MgSnSi2Sb4 (I-4)

This crystal was built from MgCdSi2As4 (I-4) by replacing As by Sb, then replacing Cd by Sn.

How was it computed?
Structure relaxed by PBEsol in our DFT code. Also run on that structure: the hybrid HSE06 (our DFT code) and TASK (VASP). Relaxed separately: r2SCAN (GPAW).

Computing times, on virtual CPUs of a shared AMD EPYC server
Method | k-points | One run
PBEsol (our DFT code) | 9×9×9 | 2.1 min on 1 CPU
TASK (VASP) | 9×9×9 | not given
r2SCAN (GPAW) | 9×9×9 | not given
HSE12s (our DFT code) | 5×5×5 | 95 s on 4 CPUs
HSE06 (our DFT code) | 9×9×9 | 2 min on 16 CPUs
One run is the wall time to compute the 8-atom cell from scratch, at fixed geometry with those k-points, plus any analysis of its bands, orbitals and charges, which differs between methods.

The cell's proportions changed by 35% as it relaxed. A machine-learned potential finds that this structure, once disturbed, distorts and gains at least 40 meV per atom. HSE06 tends to make a metal's bands too wide and its moments too large, so a GGA is often nearer to measurement. TASK is a meta-GGA for band gaps, whose exchange depends strongly on the kinetic energy density, with LDA correlation. The density of states is a broadened average over interpolated bands, and can be 20% or more from the value at the Fermi level itself.

Where are the atoms?
The crystal is tetragonal, I-4 (No. 82), with a = 6.952 Å, c = 9.660 Å. Its sites are Mg 2a (0, 0, 0); Si 2b (0, 0, 1/2), 2c (0, 1/2, 1/4); Sb 8g (0.211, 0.257, 0.382); Sn 2d (1/2, 0, 1/4).

What does the calculation predict?
Formation energy (eV/atom): PBEsol gives 0.152, r2SCAN gives 0.114
Volume per atom (Å³): PBEsol gives 29.18, r2SCAN gives 30.83
Density of states at E_F (states/eV per atom): PBEsol gives 0.25, HSE06 gives 0.16, TASK gives 0.15, r2SCAN gives 0.29

It has no band gap in PBEsol. It has none in HSE06 either. The machine-learned potential PET-MAD-S 1.6 has no result, as it relaxes the crystal to another structure.

What is known of its stability?
In PBEsol it is unstable against its elements.